Relaxed structures: WMoSSe3

In WMoSSe3, every W atom was replaced by Nb or Sn. Each began in the structure of WMoSSe3, and the atoms and the lattice relaxed within its symmetry.

NbMoSSe3 (P3m1), relaxed in PBE+D3(BJ) (VASP):
{"group": "P3m1", "cell": {"a": 3.321, "c": 12.423}, "sites": [["Mo", "1a", 0, 0, 0.7527], ["Nb", "1c", "2/3", "1/3", 0.2417], ["S", "1a", 0, 0, 0.1183], ["Se", "1a", 0, 0, 0.3817], ["Se", "1c", "2/3", "1/3", 0.6193], ["Se", "1c", "2/3", "1/3", 0.8862]]}
